Relaxed structures: LaNiCu2

Films of LaNiCu2 with (001) faces were cut to different thicknesses. Each has the bulk's composition, and bare surfaces. Indices refer to the conventional cell of the ordered crystal (P-1). The in-plane lattice was held at the bulk's, and all atoms relaxed.

LaNiCu2 (P-1), relaxed in r2SCAN+rVV10:
{"group": "P-1", "cell": {"a": 4.798, "b": 5.205, "c": 6.515, "alpha": 95.57, "beta": 106.02, "gamma": 117.24}, "sites": [["Cu", "2i", 0.2719, 0.2521, 0.852], ["Cu", "2i", 0.3985, 0.0246, 0.1611], ["La", "2i", 0.1264, 0.42, 0.275], ["Ni", "2i", 0.2422, 0.9944, 0.49]]}

The (001) surface of LaNiCu2 (P-1), 6.0 Å film, relaxed in r2SCAN:
8
Lattice="4.8175 -0.0048 0 -2.3868 4.6559 0 0 0 17.2183" pbc="T T F"
Cu 3.294 0.309 6.585
Cu 0.895 1.339 6.585
La -1.508 3.154 7.017
Ni -0.314 0.826 8.607
Ni 2.094 0.824 8.611
La 0.901 3.152 10.201
Cu 0.885 0.312 10.633
Cu 3.303 1.336 10.633

The (001) surface of LaNiCu2 (P-1), 6.0 Å film, relaxed in PBEsol:
8
Lattice="4.7996 0.0001 0 -2.3733 4.583 0 0 0 17.2183" pbc="T T F"
Cu 3.274 0.207 6.604
Cu 0.901 1.42 6.604
La -1.499 3.105 7.129
Ni -0.312 0.814 8.601
Ni 2.087 0.813 8.617
La 0.901 3.105 10.09
Cu 0.874 0.207 10.614
Cu 3.301 1.42 10.614

The (001) surface of LaNiCu2 (P-1), 6.0 Å film, relaxed in r2SCAN+rVV10:
8
Lattice="4.7972 -0.0054 0 -2.3773 4.6303 0 0 0 17.2183" pbc="T T F"
Cu 3.28 0.291 6.589
Cu 0.891 1.348 6.589
La -1.502 3.137 7.037
Ni -0.313 0.822 8.607
Ni 2.085 0.819 8.611
La 0.897 3.134 10.181
Cu 0.882 0.293 10.63
Cu 3.289 1.345 10.63

The (001) surface of LaNiCu2 (P-1), 12.0 Å film, relaxed in r2SCAN+rVV10:
16
Lattice="4.7972 -0.0054 0 -2.3773 4.6303 0 0 0 23.2329" pbc="T T F"
Cu 3.27 0.211 6.67
Cu 0.904 1.373 6.681
La -1.502 3.107 6.809
Ni -0.307 0.787 8.651
Ni 2.087 0.786 8.692
La 0.903 3.112 9.826
Cu 3.325 1.423 10.705
Cu 0.852 0.235 10.784
Cu 2.693 3.047 12.449
Cu 0.22 1.859 12.528
La 2.642 0.17 13.407
Ni 1.458 2.496 14.541
Ni -0.946 2.5 14.582
La 0.249 0.18 16.424
Cu 2.641 1.908 16.552
Cu 0.275 3.071 16.563

The (001) surface of LaNiCu2 (P-1), 18.0 Å film, relaxed in r2SCAN:
24
Lattice="4.8175 -0.0048 0 -2.3868 4.6559 0 0 0 29.2475" pbc="T T F"
Cu 3.27 0.242 6.622
Cu 0.897 1.395 6.638
La -1.515 3.147 6.727
Ni -0.327 0.795 8.603
Ni 2.074 0.789 8.653
La 0.902 3.13 9.766
Cu 0.809 0.241 10.745
Cu 3.335 1.476 10.654
Cu 2.716 3.054 12.487
Cu 0.205 1.85 12.555
La 2.657 0.143 13.245
Ni 1.473 2.472 14.576
Ni -0.95 2.483 14.671
La 0.253 0.157 16.003
Cu 0.317 3.106 16.692
Cu 2.625 1.897 16.761
Cu 2.1 0.059 18.503
Cu 2.006 3.475 18.594
La -0.38 1.826 19.481
Ni -1.551 4.167 20.594
Ni 0.85 4.16 20.644
La 2.038 1.809 22.52
Cu 4.457 0.053 22.626
Cu -0.374 3.561 22.609

The (001) surface of LaNiCu2 (P-1), 18.0 Å film, relaxed in PBEsol:
24
Lattice="4.7996 0.0001 0 -2.3733 4.583 0 0 0 29.2475" pbc="T T F"
Cu 3.261 0.161 6.664
Cu 0.921 1.464 6.676
La -1.493 3.101 7.015
Ni -0.307 0.794 8.625
Ni 2.087 0.801 8.688
La 0.917 3.097 9.867
Cu 3.343 1.493 10.681
Cu 0.829 0.211 10.756
Cu 2.711 3.048 12.517
Cu 0.207 1.793 12.575
La 2.644 0.152 13.274
Ni 1.468 2.439 14.575
Ni -0.942 2.443 14.673
La 0.255 0.147 15.974
Cu 2.615 1.833 16.73
Cu 0.319 3.089 16.673
Cu 2.07 0.087 18.491
Cu 1.982 3.388 18.567
La -0.391 1.784 19.381
Ni -1.561 4.08 20.559
Ni 0.832 4.087 20.622
La 2.019 1.78 22.233
Cu 4.438 0.137 22.583
Cu -0.395 3.417 22.571

The (001) surface of LaNiCu2 (P-1), 18.0 Å film, relaxed in r2SCAN+rVV10:
24
Lattice="4.7972 -0.0054 0 -2.3773 4.6303 0 0 0 29.2475" pbc="T T F"
Cu 3.255 0.227 6.652
Cu 0.894 1.4 6.666
La -1.509 3.129 6.798
Ni -0.326 0.796 8.629
Ni 2.065 0.788 8.68
La 0.896 3.117 9.8
Cu 3.319 1.477 10.675
Cu 0.809 0.231 10.763
Cu 2.703 3.047 12.499
Cu 0.206 1.832 12.564
La 2.647 0.142 13.258
Ni 1.466 2.459 14.577
Ni -0.946 2.469 14.671
La 0.251 0.156 15.99
Cu 2.614 1.876 16.749
Cu 0.314 3.096 16.684
Cu 2.088 0.067 18.485
Cu 1.998 3.446 18.572
La -0.377 1.812 19.447
Ni -1.546 4.14 20.567
Ni 0.846 4.132 20.618
La 2.029 1.799 22.45
Cu 4.439 0.065 22.596
Cu -0.374 3.528 22.581
